Relaxed structures: SrPd4Si

In SrPd4Si, one Sr atom in 4 was replaced by Y or Ba. All runs used one cell of 24 atoms, in which the atoms and the lattice relaxed.

SrPd4Si (Pmma), relaxed in r2SCAN (our DFT code):
{"group": "Pmma", "cell": {"a": 7.87, "b": 3.84, "c": 7.152}, "sites": [["Pd", "2a", 0, 0, 0], ["Pd", "2f", 0.25, 0.5, 0.0443], ["Pd", "4j", 0.0695, 0.5, 0.7098], ["Si", "2e", 0.25, 0, 0.8123], ["Sr", "2e", 0.25, 0, 0.3756]]}

SrPd4Si (Pmma), relaxed in PBEsol (VASP):
{"group": "Pmma", "cell": {"a": 7.803, "b": 3.811, "c": 7.079}, "sites": [["Pd", "2b", 0, 0.5, 0], ["Pd", "2e", 0.25, 0, 0.0451], ["Pd", "4i", 0.0674, 0, 0.709], ["Si", "2f", 0.25, 0.5, 0.8098], ["Sr", "2f", 0.25, 0.5, 0.3757]]}

SrPd4Si (Pmma), relaxed in PBEsol+SOC (our DFT code):
{"group": "Pmma", "cell": {"a": 7.792, "b": 3.813, "c": 7.07}, "sites": [["Pd", "2a", 0, 0, 0], ["Pd", "2f", 0.25, 0.5, 0.0457], ["Pd", "4j", 0.0674, 0.5, 0.709], ["Si", "2e", 0.25, 0, 0.8097], ["Sr", "2e", 0.25, 0, 0.3754]]}

SrPd4Si (Pmma), relaxed in r2SCAN+SOC (our DFT code):
{"group": "Pmma", "cell": {"a": 7.869, "b": 3.84, "c": 7.153}, "sites": [["Pd", "2a", 0, 0, 0], ["Pd", "2f", 0.25, 0.5, 0.0443], ["Pd", "4j", 0.0695, 0.5, 0.71], ["Si", "2e", 0.25, 0, 0.8123], ["Sr", "2e", 0.25, 0, 0.3757]]}

SrPd4Si (Pmma), relaxed in HSE06 (our DFT code):
{"group": "Pmma", "cell": {"a": 7.928, "b": 3.825, "c": 7.173}, "sites": [["Pd", "2a", 0, 0, 0], ["Pd", "2f", 0.25, 0.5, 0.0451], ["Pd", "4j", 0.0712, 0.5, 0.7105], ["Si", "2e", 0.25, 0, 0.8172], ["Sr", "2e", 0.25, 0, 0.3761]]}

Y substituting for Sr in SrPd4Si (Pmma), 1 in 4, relaxed in r2SCAN (our DFT code):
24
Lattice="0 -7.6732 0 7.8344 0 0 0 3.8366 7.0346" pbc="T T T"
Pd 0.042 -3.837 0.03
Pd 3.876 -3.837 0.03
Pd 1.959 -5.796 0.35
Pd 1.959 -1.878 0.35
Si 5.876 -3.837 1.322
Si 5.876 0 1.336
Pd 4.42 -5.815 2.088
Pd 7.331 -5.815 2.088
Pd 4.42 -1.858 2.088
Pd 7.331 -1.858 2.088
Sr 1.959 -3.837 2.629
Y 1.959 0 2.58
Sr 5.876 -3.837 4.399
Sr 5.876 0 4.419
Pd 0.553 -1.893 4.941
Pd 3.364 -1.893 4.941
Pd 0.553 1.893 4.941
Pd 3.364 1.893 4.941
Si 1.959 0 5.62
Si 1.959 -3.837 5.689
Pd 5.876 -1.906 6.756
Pd 5.876 1.906 6.756
Pd 3.918 -3.837 7.018
Pd 7.833 -3.837 7.018

Y substituting for Sr in SrPd4Si (Pmma), 1 in 4, relaxed in PBEsol (VASP):
24
Lattice="0 -7.6239 0 7.7642 0 0 0 3.812 6.9653" pbc="T T T"
Pd 0.036 -3.812 0.025
Pd 3.846 -3.812 0.025
Pd 1.941 -5.752 0.351
Pd 1.941 -1.872 0.351
Si 5.823 -3.812 1.331
Si 5.823 0 1.338
Pd 4.364 -5.77 2.068
Pd 7.282 -5.77 2.068
Pd 4.364 -1.854 2.068
Pd 7.282 -1.854 2.068
Sr 1.941 -3.812 2.603
Y 1.941 0 2.552
Sr 5.823 -3.812 4.359
Sr 5.823 0 4.374
Pd 0.531 -1.883 4.891
Pd 3.351 -1.883 4.891
Pd 0.531 1.883 4.891
Pd 3.351 1.883 4.891
Si 1.941 -3.812 5.614
Si 1.941 0 5.555
Pd 5.823 -1.896 6.679
Pd 5.823 1.896 6.679
Pd 0.003 -3.812 6.955
Pd 3.879 -3.812 6.955

Y substituting for Sr in SrPd4Si (Pmma), 1 in 4, relaxed in PBEsol+SOC (our DFT code):
24
Lattice="0 -7.6242 0 7.7559 0 0 0 3.8121 6.9612" pbc="T T T"
Pd 0.036 -3.812 0.026
Pd 3.842 -3.812 0.026
Pd 1.939 -5.752 0.355
Pd 1.939 -1.873 0.355
Si 5.817 -3.812 1.329
Si 5.817 0 1.338
Pd 4.36 -5.771 2.066
Pd 7.274 -5.771 2.066
Pd 4.36 -1.854 2.066
Pd 7.274 -1.854 2.066
Sr 1.939 -3.812 2.603
Y 1.939 0 2.552
Sr 5.817 -3.812 4.355
Sr 5.817 0 4.371
Pd 0.53 -1.883 4.89
Pd 3.348 -1.883 4.89
Pd 0.53 1.883 4.89
Pd 3.348 1.883 4.89
Si 1.939 -3.812 5.612
Si 1.939 0 5.552
Pd 5.817 -1.896 6.671
Pd 5.817 1.896 6.671
Pd 0.002 -3.812 6.949
Pd 3.876 -3.812 6.949

Y substituting for Sr in SrPd4Si (Pmma), 1 in 4, relaxed in r2SCAN+SOC (our DFT code):
24
Lattice="0 -7.6737 0 7.8327 0 0 0 3.8369 7.0348" pbc="T T T"
Pd 0.041 -3.837 0.03
Pd 3.875 -3.837 0.03
Pd 1.958 -5.796 0.35
Pd 1.958 -1.878 0.35
Si 5.875 -3.837 1.323
Si 5.875 0 1.336
Pd 4.419 -5.815 2.087
Pd 7.33 -5.815 2.087
Pd 4.419 -1.858 2.087
Pd 7.33 -1.858 2.087
Sr 1.958 -3.837 2.629
Y 1.958 0 2.581
Sr 5.875 -3.837 4.399
Sr 5.875 0 4.419
Pd 0.553 -1.893 4.941
Pd 3.364 -1.893 4.941
Pd 0.553 1.893 4.941
Pd 3.364 1.893 4.941
Si 1.958 0 5.62
Si 1.958 -3.837 5.688
Pd 5.875 -1.906 6.756
Pd 5.875 1.906 6.756
Pd -0.001 -3.837 7.018
Pd 3.917 -3.837 7.018

Y substituting for Sr in SrPd4Si (Pmma), 1 in 4, relaxed in HSE06 (our DFT code):
24
Lattice="0 -7.6481 0 7.8786 0 0 0 3.824 7.0483" pbc="T T T"
Pd 0.045 -3.824 0.038
Pd 3.894 -3.824 0.038
Pd 1.97 -5.782 0.363
Pd 1.97 -1.866 0.363
Si 5.909 -3.824 1.291
Si 5.909 0 1.307
Pd 4.458 -5.803 2.089
Pd 7.359 -5.803 2.089
Pd 4.458 -1.845 2.089
Pd 7.359 -1.845 2.089
Sr 1.97 -3.824 2.639
Y 1.97 0 2.577
Sr 5.909 -3.824 4.402
Sr 5.909 0 4.424
Pd 0.57 -1.881 4.956
Pd 3.369 -1.881 4.956
Pd 0.57 1.881 4.956
Pd 3.369 1.881 4.956
Si 1.97 -3.824 5.73
Si 1.97 0 5.657
Pd 5.909 -1.897 6.762
Pd 5.909 1.897 6.762
Pd 3.943 -3.824 7.023
Pd 7.874 -3.824 7.023

Ba substituting for Sr in SrPd4Si (Pmma), 1 in 4, relaxed in r2SCAN (our DFT code):
24
Lattice="0 -7.6945 0 7.8936 0 0 0 3.8472 7.2361" pbc="T T T"
Pd 1.973 -5.759 0.322
Pd 1.973 -1.936 0.322
Si 5.92 -3.847 1.345
Si 5.92 0 1.348
Pd 4.511 -5.75 2.068
Pd 7.33 -5.75 2.068
Pd 4.511 -1.945 2.068
Pd 7.33 -1.945 2.068
Sr 1.973 -3.847 2.735
Ba 1.973 0 2.719
Sr 5.92 -3.847 4.504
Sr 5.92 0 4.509
Pd 0.547 -1.932 5.178
Pd 3.4 -1.932 5.178
Pd 0.547 1.932 5.178
Pd 3.4 1.932 5.178
Si 1.973 -3.847 5.887
Si 1.973 0 5.932
Pd 5.92 -1.924 6.899
Pd 5.92 1.924 6.899
Pd 3.96 -3.847 7.223
Pd 7.881 -3.847 7.223
Pd 3.959 0 7.226
Pd 7.881 0 7.226

Ba substituting for Sr in SrPd4Si (Pmma), 1 in 4, relaxed in PBEsol (VASP):
24
Lattice="0 -7.6352 0 7.8226 0 0 0 3.8176 7.1426" pbc="T T T"
Pd 1.956 -5.718 0.323
Pd 1.956 -1.917 0.323
Si 5.867 -3.818 1.347
Si 5.867 0 1.351
Pd 4.45 -5.711 2.057
Pd 7.284 -5.711 2.057
Pd 4.45 -1.924 2.057
Pd 7.284 -1.924 2.057
Sr 1.956 -3.818 2.697
Ba 1.956 0 2.677
Sr 5.867 -3.818 4.45
Sr 5.867 0 4.453
Pd 0.526 -1.914 5.095
Pd 3.386 -1.914 5.095
Pd 0.526 1.914 5.095
Pd 3.386 1.914 5.095
Si 1.956 -3.818 5.792
Si 1.956 0 5.827
Pd 5.867 -1.908 6.809
Pd 5.867 1.908 6.809
Pd 3.923 -3.818 7.129
Pd 7.811 -3.818 7.129
Pd 3.92 0 7.137
Pd 7.814 0 7.137

Ba substituting for Sr in SrPd4Si (Pmma), 1 in 4, relaxed in PBEsol+SOC (our DFT code):
24
Lattice="0 -7.6433 0 7.8079 0 0 0 3.8217 7.1359" pbc="T T T"
Pd 1.952 -5.724 0.327
Pd 1.952 -1.92 0.327
Si 5.856 -3.822 1.348
Si 5.856 0 1.35
Pd 4.441 -5.717 2.054
Pd 7.271 -5.717 2.054
Pd 4.441 -1.926 2.054
Pd 7.271 -1.926 2.054
Sr 1.952 -3.822 2.693
Ba 1.952 0 2.676
Sr 5.856 -3.822 4.446
Sr 5.856 0 4.45
Pd 0.524 -1.917 5.091
Pd 3.38 -1.917 5.091
Pd 0.524 1.917 5.091
Pd 3.38 1.917 5.091
Si 1.952 -3.822 5.785
Si 1.952 0 5.821
Pd 5.856 -1.911 6.798
Pd 5.856 1.911 6.798
Pd 3.915 -3.822 7.123
Pd 7.797 -3.822 7.123
Pd 3.913 0 7.129
Pd 7.798 0 7.129

Ba substituting for Sr in SrPd4Si (Pmma), 1 in 4, relaxed in r2SCAN+SOC (our DFT code):
24
Lattice="0 -7.695 0 7.892 0 0 0 3.8475 7.2366" pbc="T T T"
Pd 1.973 -5.759 0.323
Pd 1.973 -1.936 0.323
Si 5.919 -3.847 1.345
Si 5.919 0 1.349
Pd 4.509 -5.75 2.067
Pd 7.329 -5.75 2.067
Pd 4.509 -1.944 2.067
Pd 7.329 -1.944 2.067
Sr 1.973 -3.847 2.736
Ba 1.973 0 2.721
Sr 5.919 -3.847 4.503
Sr 5.919 0 4.508
Pd 0.547 -1.932 5.179
Pd 3.399 -1.932 5.179
Pd 0.547 1.932 5.179
Pd 3.399 1.932 5.179
Si 1.973 -3.847 5.887
Si 1.973 0 5.932
Pd 5.919 -1.924 6.899
Pd 5.919 1.924 6.899
Pd 3.959 -3.847 7.223
Pd 7.879 -3.847 7.223
Pd 3.958 0 7.227
Pd 7.88 0 7.227

Ba substituting for Sr in SrPd4Si (Pmma), 1 in 4, relaxed in HSE06 (our DFT code):
24
Lattice="0 -7.6684 0 7.9485 0 0 0 3.8342 7.2462" pbc="T T T"
Pd 1.987 -5.737 0.329
Pd 1.987 -1.932 0.329
Si 5.961 -3.834 1.31
Si 5.961 0 1.317
Pd 4.554 -5.727 2.069
Pd 7.369 -5.727 2.069
Pd 4.554 -1.941 2.069
Pd 7.369 -1.941 2.069
Sr 1.987 -3.834 2.741
Ba 1.987 0 2.723
Sr 5.961 -3.834 4.511
Sr 5.961 0 4.516
Pd 0.565 -1.93 5.184
Pd 3.409 -1.93 5.184
Pd 0.565 1.93 5.184
Pd 3.409 1.93 5.184
Si 1.987 -3.834 5.933
Si 1.987 0 5.968
Pd 5.961 -1.921 6.905
Pd 5.961 1.921 6.905
Pd 3.982 -3.834 7.243
Pd 7.941 -3.834 7.243
Pd 3.987 0 7.23
Pd 7.935 0 7.23
